V5Pt (C2/m)

This crystal was built from Ta5Pt (C2/m) by replacing Ta by V.

Structure relaxed by r2SCAN in our DFT code. Relaxed separately: the hybrid HSE06 (our DFT code) and PBEsol (our DFT code).

Computing times, on virtual CPUs of a shared AMD EPYC server
Method | k-points | One run
r2SCAN (our DFT code) | 12×12×7 | 1.9 min on 1 CPU
PBEsol (our DFT code) | 12×12×7 | 66 s on 1 CPU
r2SCAN+SOC (our DFT code) | 12×12×7 | 1.9 min on 2 CPUs
HSE06 (our DFT code) | 10×10×6 | 56 s on 6 CPUs
RPA@r2SCAN (VASP) | n/a | not given
One run is the wall time to compute the 6-atom cell from scratch, at fixed geometry with those k-points, plus any analysis of its bands, orbitals and charges, which differs between methods. The RPA's time for a cell covers about twenty starts of its program, on the primitive cell and several k-meshes, which count as one run.

HSE06 tends to make a metal's bands too wide and its moments too large, so a GGA is often nearer to measurement. The density of states is a broadened average over interpolated bands, and can be 20% or more from the value at the Fermi level itself. A review of the runs doubts the density of states from HSE06 (our DFT code), as the k-mesh, or the interpolation on it, may be too coarse.

Property | r2SCAN | HSE06 | PBEsol
Formation energy (eV/atom) | −0.326 | −0.371 | −0.295
Volume per atom (Å³) | 13.44 | 13.23 | 13.18
Bulk modulus (GPa) | n/a | 237 | 225
Density of states at E_F (states/eV per atom) | 0.70 | 0.46 | 0.76
Shear modulus (GPa) | n/a | 81 | 84
Debye temperature from elasticity (K) | n/a | 416 | 423

It has no band gap in r2SCAN, and the states at the Fermi level are mainly V d. It has none in HSE06 either.

At 0 K, r2SCAN finds no imaginary vibration at the zone centre. The RPA's numerical error is about 5 meV per atom in a crystal with a clear gap and 15 in one without, or at times three times that, so it doesn't resolve smaller differences. In RPA@r2SCAN (VASP), at the r2SCAN geometry, this crystal's formation energy from the elements is −0.304 eV/atom.

The crystal is monoclinic (C2/m). Its primitive cell in JSON:
{"lattice_angstrom": [[-1.5276, -1.5027, 4.4506], [1.5276, -1.5027, 4.4506], [0.0, 5.9264, 0.0121]], "species": ["V", "V", "V", "V", "V", "Pt"], "fractional": [[0.0, 0.0, 0.0], [0.3273, 0.3273, 0.6714], [0.6727, 0.6727, 0.3286], [0.332, 0.332, 0.1573], [0.668, 0.668, 0.8427], [0.0, 0.0, 0.5]]}